Computed properties of Sc5AuAl4 (P4/mmm)

The starting structure is a calculated one from the Alexandria database (agm003645959).

Method
r2SCAN: meta-GGA DFT (our DFT code), gave the structure
HSE06: hybrid DFT (our DFT code), at the r2SCAN geometry
PBEsol: plane-wave DFT (our DFT code), relaxed for itself
PET-OMAD-S: machine-learned potential, relaxed for itself

Computing times, on virtual CPUs of a shared AMD EPYC server
Method | k-points | One run
r2SCAN (our DFT code) | 10×10×2 | 61 s on 1 CPU
r2SCAN (VASP) | 10×10×2 | not given
PBEsol (our DFT code) | 10×10×2 | 30 s on 1 CPU
r2SCAN+SOC (our DFT code) | 10×10×2 | 53 s on 2 CPUs
HSE06 (our DFT code) | 10×10×2 | 39 s on 6 CPUs
PET-OMAD-S | n/a | under 1 s on 1 CPU
One run is the wall time to compute the 10-atom cell from scratch, at fixed geometry with those k-points, plus any analysis of its bands, orbitals and charges, which differs between methods.

HSE06 tends to make a metal's bands too wide and its moments too large, so a GGA is often nearer to measurement. The density of states is a broadened average over interpolated bands, and can be 20% or more from the value at the Fermi level itself.

Properties
Formation energy (eV/atom): r2SCAN gives −0.561, PBEsol gives −0.534, PET-OMAD-S gives −0.536
Volume per atom (Å³): r2SCAN gives 19.27, PBEsol gives 18.82, PET-OMAD-S gives 18.75
Bulk modulus (GPa): PBEsol gives 87, PET-OMAD-S gives 80
Density of states at E_F (states/eV per atom): r2SCAN gives 0.60, HSE06 gives 0.42, PBEsol gives 0.68
Shear modulus (GPa): PBEsol gives 40, PET-OMAD-S gives 41
Debye temperature from elasticity (K): PBEsol gives 366, PET-OMAD-S gives 369
Highest phonon at Γ (cm⁻¹): PBEsol gives 287, PET-OMAD-S gives 288

It has no band gap in r2SCAN, and the states at the Fermi level are mainly Sc d. It has none in HSE06 either. With 14×14×3 k-points in place of 10×10×2, r2SCAN gives a density of states at E_F of 0.55 states/eV per atom.

Stability
At 0 K, PBEsol finds no imaginary vibration at the zone centre.

Structure
The crystal is tetragonal (P4/mmm). Its primitive cell in extended XYZ format, in Å:
10
Lattice="3.3808 0 0 0 3.3808 0 0 0 16.862" pbc="T T T"
Al 1.69 1.69 1.673
Al 1.69 1.69 15.189
Al 1.69 1.69 5.03
Al 1.69 1.69 11.832
Sc 0 0 0
Sc 0 0 3.355
Sc 0 0 13.507
Sc 0 0 6.762
Sc 0 0 10.1
Au 1.69 1.69 8.431